Relaxed structures: Cd3Zn2Se2Te3

Biaxial strain was applied to Cd3Zn2Se2Te3 in the (0001) plane. Positive strain is tensile. Indices refer to the conventional cell of the ordered crystal (R3m). The atoms and the rest of the lattice relaxed, so that the only stress is the imposed one.

Cd3Zn2Se2Te3 (R3m), relaxed in r2SCAN+D3(BJ):
{"group": "R3m", "cell": {"a": 4.362, "c": 53.562}, "sites": [["Cd", "3a", 0, 0, 0.1984], ["Cd", "3a", 0, 0, 0.4025], ["Cd", "3a", 0, 0, 0.5971], ["Se", "3a", 0, 0, 0.2477], ["Se", "3a", 0, 0, 0.8494], ["Te", "3a", 0, 0, 0.0478], ["Te", "3a", 0, 0, 0.4547], ["Te", "3a", 0, 0, 0.6498], ["Zn", "3a", 0, 0, 0.8038], ["Zn", "3a", 0, 0, 0.9988]]}

Cd3Zn2Se2Te3 (R3m), -1.5% biaxial strain in the (0001) plane, relaxed in HSE06:
{"group": "R3m", "cell": {"a": 4.336, "c": 54.571}, "sites": [["Cd", "3a", 0, 0, 0.1988], ["Cd", "3a", 0, 0, 0.4027], ["Cd", "3a", 0, 0, 0.5975], ["Se", "3a", 0, 0, 0.2475], ["Se", "3a", 0, 0, 0.8491], ["Te", "3a", 0, 0, 0.0477], ["Te", "3a", 0, 0, 0.4542], ["Te", "3a", 0, 0, 0.6494], ["Zn", "3a", 0, 0, 0.804], ["Zn", "3a", 0, 0, 0.9991]]}

Cd3Zn2Se2Te3 (R3m), -1.5% biaxial strain in the (0001) plane, relaxed in PBEsol:
{"group": "R3m", "cell": {"a": 4.286, "c": 53.993}, "sites": [["Cd", "3a", 0, 0, 0.1988], ["Cd", "3a", 0, 0, 0.4028], ["Cd", "3a", 0, 0, 0.5976], ["Se", "3a", 0, 0, 0.2475], ["Se", "3a", 0, 0, 0.849], ["Te", "3a", 0, 0, 0.0475], ["Te", "3a", 0, 0, 0.4543], ["Te", "3a", 0, 0, 0.6495], ["Zn", "3a", 0, 0, 0.8039], ["Zn", "3a", 0, 0, 0.9991]]}

Cd3Zn2Se2Te3 (R3m), -1.5% biaxial strain in the (0001) plane, relaxed in r2SCAN:
{"group": "R3m", "cell": {"a": 4.323, "c": 54.46}, "sites": [["Cd", "3a", 0, 0, 0.1988], ["Cd", "3a", 0, 0, 0.4028], ["Cd", "3a", 0, 0, 0.5976], ["Se", "3a", 0, 0, 0.2474], ["Se", "3a", 0, 0, 0.8489], ["Te", "3a", 0, 0, 0.0475], ["Te", "3a", 0, 0, 0.4544], ["Te", "3a", 0, 0, 0.6496], ["Zn", "3a", 0, 0, 0.8039], ["Zn", "3a", 0, 0, 0.9991]]}

Cd3Zn2Se2Te3 (R3m), -1.5% biaxial strain in the (0001) plane, relaxed in r2SCAN+D3(BJ):
{"group": "R3m", "cell": {"a": 4.296, "c": 54.181}, "sites": [["Cd", "3a", 0, 0, 0.1988], ["Cd", "3a", 0, 0, 0.4029], ["Cd", "3a", 0, 0, 0.5977], ["Se", "3a", 0, 0, 0.2474], ["Se", "3a", 0, 0, 0.8489], ["Te", "3a", 0, 0, 0.0474], ["Te", "3a", 0, 0, 0.4544], ["Te", "3a", 0, 0, 0.6495], ["Zn", "3a", 0, 0, 0.8039], ["Zn", "3a", 0, 0, 0.9991]]}

Cd3Zn2Se2Te3 (R3m), -0.75% biaxial strain in the (0001) plane, relaxed in HSE06:
{"group": "R3m", "cell": {"a": 4.369, "c": 54.277}, "sites": [["Cd", "3a", 0, 0, 0.1987], ["Cd", "3a", 0, 0, 0.4025], ["Cd", "3a", 0, 0, 0.5973], ["Se", "3a", 0, 0, 0.2476], ["Se", "3a", 0, 0, 0.8493], ["Te", "3a", 0, 0, 0.0478], ["Te", "3a", 0, 0, 0.4544], ["Te", "3a", 0, 0, 0.6495], ["Zn", "3a", 0, 0, 0.8039], ["Zn", "3a", 0, 0, 0.999]]}

Cd3Zn2Se2Te3 (R3m), -0.75% biaxial strain in the (0001) plane, relaxed in PBEsol:
{"group": "R3m", "cell": {"a": 4.318, "c": 53.683}, "sites": [["Cd", "3a", 0, 0, 0.1986], ["Cd", "3a", 0, 0, 0.4026], ["Cd", "3a", 0, 0, 0.5974], ["Se", "3a", 0, 0, 0.2477], ["Se", "3a", 0, 0, 0.8492], ["Te", "3a", 0, 0, 0.0477], ["Te", "3a", 0, 0, 0.4545], ["Te", "3a", 0, 0, 0.6497], ["Zn", "3a", 0, 0, 0.8038], ["Zn", "3a", 0, 0, 0.9989]]}

Cd3Zn2Se2Te3 (R3m), -0.75% biaxial strain in the (0001) plane, relaxed in r2SCAN:
{"group": "R3m", "cell": {"a": 4.355, "c": 54.157}, "sites": [["Cd", "3a", 0, 0, 0.1986], ["Cd", "3a", 0, 0, 0.4026], ["Cd", "3a", 0, 0, 0.5974], ["Se", "3a", 0, 0, 0.2476], ["Se", "3a", 0, 0, 0.8491], ["Te", "3a", 0, 0, 0.0477], ["Te", "3a", 0, 0, 0.4546], ["Te", "3a", 0, 0, 0.6497], ["Zn", "3a", 0, 0, 0.8039], ["Zn", "3a", 0, 0, 0.999]]}

Cd3Zn2Se2Te3 (R3m), -0.75% biaxial strain in the (0001) plane, relaxed in r2SCAN+D3(BJ):
{"group": "R3m", "cell": {"a": 4.329, "c": 53.869}, "sites": [["Cd", "3a", 0, 0, 0.1986], ["Cd", "3a", 0, 0, 0.4027], ["Cd", "3a", 0, 0, 0.5974], ["Se", "3a", 0, 0, 0.2476], ["Se", "3a", 0, 0, 0.8491], ["Te", "3a", 0, 0, 0.0476], ["Te", "3a", 0, 0, 0.4546], ["Te", "3a", 0, 0, 0.6497], ["Zn", "3a", 0, 0, 0.8038], ["Zn", "3a", 0, 0, 0.9989]]}

Cd3Zn2Se2Te3 (R3m), +0.75% biaxial strain in the (0001) plane, relaxed in HSE06:
{"group": "R3m", "cell": {"a": 4.435, "c": 53.702}, "sites": [["Cd", "3a", 0, 0, 0.4031], ["Cd", "3a", 0, 0, 0.5979], ["Cd", "3a", 0, 0, 0.8016], ["Se", "3a", 0, 0, 0.1503], ["Se", "3a", 0, 0, 0.7521], ["Te", "3a", 0, 0, 0.3502], ["Te", "3a", 0, 0, 0.5453], ["Te", "3a", 0, 0, 0.9518], ["Zn", "3a", 0, 0, 0.0013], ["Zn", "3a", 0, 0, 0.1963]]}

Cd3Zn2Se2Te3 (R3m), +0.75% biaxial strain in the (0001) plane, relaxed in PBEsol:
{"group": "R3m", "cell": {"a": 4.383, "c": 53.073}, "sites": [["Cd", "3a", 0, 0, 0.1983], ["Cd", "3a", 0, 0, 0.4022], ["Cd", "3a", 0, 0, 0.5969], ["Se", "3a", 0, 0, 0.248], ["Se", "3a", 0, 0, 0.8496], ["Te", "3a", 0, 0, 0.0481], ["Te", "3a", 0, 0, 0.4548], ["Te", "3a", 0, 0, 0.6499], ["Zn", "3a", 0, 0, 0.8036], ["Zn", "3a", 0, 0, 0.9987]]}

Cd3Zn2Se2Te3 (R3m), +0.75% biaxial strain in the (0001) plane, relaxed in r2SCAN:
{"group": "R3m", "cell": {"a": 4.421, "c": 53.562}, "sites": [["Cd", "3a", 0, 0, 0.1983], ["Cd", "3a", 0, 0, 0.4022], ["Cd", "3a", 0, 0, 0.5969], ["Se", "3a", 0, 0, 0.2479], ["Se", "3a", 0, 0, 0.8496], ["Te", "3a", 0, 0, 0.048], ["Te", "3a", 0, 0, 0.4549], ["Te", "3a", 0, 0, 0.6499], ["Zn", "3a", 0, 0, 0.8037], ["Zn", "3a", 0, 0, 0.9987]]}

Cd3Zn2Se2Te3 (R3m), +0.75% biaxial strain in the (0001) plane, relaxed in r2SCAN+D3(BJ):
{"group": "R3m", "cell": {"a": 4.395, "c": 53.254}, "sites": [["Cd", "3a", 0, 0, 0.1983], ["Cd", "3a", 0, 0, 0.4023], ["Cd", "3a", 0, 0, 0.5969], ["Se", "3a", 0, 0, 0.2479], ["Se", "3a", 0, 0, 0.8496], ["Te", "3a", 0, 0, 0.048], ["Te", "3a", 0, 0, 0.4549], ["Te", "3a", 0, 0, 0.6499], ["Zn", "3a", 0, 0, 0.8037], ["Zn", "3a", 0, 0, 0.9986]]}

Cd3Zn2Se2Te3 (R3m), +1.5% biaxial strain in the (0001) plane, relaxed in HSE06:
{"group": "R3m", "cell": {"a": 4.468, "c": 53.423}, "sites": [["Cd", "3a", 0, 0, 0.4033], ["Cd", "3a", 0, 0, 0.5981], ["Cd", "3a", 0, 0, 0.8018], ["Se", "3a", 0, 0, 0.1501], ["Se", "3a", 0, 0, 0.7519], ["Te", "3a", 0, 0, 0.3501], ["Te", "3a", 0, 0, 0.5452], ["Te", "3a", 0, 0, 0.9516], ["Zn", "3a", 0, 0, 0.0014], ["Zn", "3a", 0, 0, 0.1964]]}

Cd3Zn2Se2Te3 (R3m), +1.5% biaxial strain in the (0001) plane, relaxed in PBEsol:
{"group": "R3m", "cell": {"a": 4.416, "c": 52.776}, "sites": [["Cd", "3a", 0, 0, 0.1981], ["Cd", "3a", 0, 0, 0.402], ["Cd", "3a", 0, 0, 0.5967], ["Se", "3a", 0, 0, 0.2481], ["Se", "3a", 0, 0, 0.8498], ["Te", "3a", 0, 0, 0.0483], ["Te", "3a", 0, 0, 0.4549], ["Te", "3a", 0, 0, 0.65], ["Zn", "3a", 0, 0, 0.8035], ["Zn", "3a", 0, 0, 0.9985]]}

Cd3Zn2Se2Te3 (R3m), +1.5% biaxial strain in the (0001) plane, relaxed in r2SCAN:
{"group": "R3m", "cell": {"a": 4.454, "c": 53.271}, "sites": [["Cd", "3a", 0, 0, 0.4033], ["Cd", "3a", 0, 0, 0.598], ["Cd", "3a", 0, 0, 0.8019], ["Se", "3a", 0, 0, 0.1502], ["Se", "3a", 0, 0, 0.752], ["Te", "3a", 0, 0, 0.35], ["Te", "3a", 0, 0, 0.545], ["Te", "3a", 0, 0, 0.9518], ["Zn", "3a", 0, 0, 0.0014], ["Zn", "3a", 0, 0, 0.1963]]}

Cd3Zn2Se2Te3 (R3m), +1.5% biaxial strain in the (0001) plane, relaxed in r2SCAN+D3(BJ):
{"group": "R3m", "cell": {"a": 4.427, "c": 52.953}, "sites": [["Cd", "3a", 0, 0, 0.1981], ["Cd", "3a", 0, 0, 0.4021], ["Cd", "3a", 0, 0, 0.5967], ["Se", "3a", 0, 0, 0.248], ["Se", "3a", 0, 0, 0.8498], ["Te", "3a", 0, 0, 0.0482], ["Te", "3a", 0, 0, 0.4551], ["Te", "3a", 0, 0, 0.65], ["Zn", "3a", 0, 0, 0.8036], ["Zn", "3a", 0, 0, 0.9985]]}

Cd3Zn2Se2Te3 (R3m), +1.5% biaxial strain in the (0001) plane, other dimensions held, relaxed in HSE06:
{"group": "R3m", "cell": {"a": 4.468, "c": 53.987}, "sites": [["Cd", "3a", 0, 0, 0.4031], ["Cd", "3a", 0, 0, 0.598], ["Cd", "3a", 0, 0, 0.8016], ["Se", "3a", 0, 0, 0.1503], ["Se", "3a", 0, 0, 0.7521], ["Te", "3a", 0, 0, 0.3502], ["Te", "3a", 0, 0, 0.5454], ["Te", "3a", 0, 0, 0.9517], ["Zn", "3a", 0, 0, 0.0012], ["Zn", "3a", 0, 0, 0.1963]]}

Cd3Zn2Se2Te3 (R3m), +1.5% biaxial strain in the (0001) plane, other dimensions held, relaxed in PBEsol:
{"group": "R3m", "cell": {"a": 4.416, "c": 53.375}, "sites": [["Cd", "3a", 0, 0, 0.1983], ["Cd", "3a", 0, 0, 0.4021], ["Cd", "3a", 0, 0, 0.5969], ["Se", "3a", 0, 0, 0.248], ["Se", "3a", 0, 0, 0.8496], ["Te", "3a", 0, 0, 0.0482], ["Te", "3a", 0, 0, 0.4547], ["Te", "3a", 0, 0, 0.6499], ["Zn", "3a", 0, 0, 0.8036], ["Zn", "3a", 0, 0, 0.9987]]}

Cd3Zn2Se2Te3 (R3m), +1.5% biaxial strain in the (0001) plane, other dimensions held, relaxed in r2SCAN:
{"group": "R3m", "cell": {"a": 4.454, "c": 53.862}, "sites": [["Cd", "3a", 0, 0, 0.4031], ["Cd", "3a", 0, 0, 0.5979], ["Cd", "3a", 0, 0, 0.8017], ["Se", "3a", 0, 0, 0.1504], ["Se", "3a", 0, 0, 0.7521], ["Te", "3a", 0, 0, 0.3501], ["Te", "3a", 0, 0, 0.5452], ["Te", "3a", 0, 0, 0.9519], ["Zn", "3a", 0, 0, 0.0013], ["Zn", "3a", 0, 0, 0.1962]]}

Cd3Zn2Se2Te3 (R3m), +1.5% biaxial strain in the (0001) plane, other dimensions held, relaxed in r2SCAN+D3(BJ):
{"group": "R3m", "cell": {"a": 4.427, "c": 53.562}, "sites": [["Cd", "3a", 0, 0, 0.1982], ["Cd", "3a", 0, 0, 0.4022], ["Cd", "3a", 0, 0, 0.5969], ["Se", "3a", 0, 0, 0.2479], ["Se", "3a", 0, 0, 0.8496], ["Te", "3a", 0, 0, 0.0481], ["Te", "3a", 0, 0, 0.4549], ["Te", "3a", 0, 0, 0.6499], ["Zn", "3a", 0, 0, 0.8037], ["Zn", "3a", 0, 0, 0.9987]]}
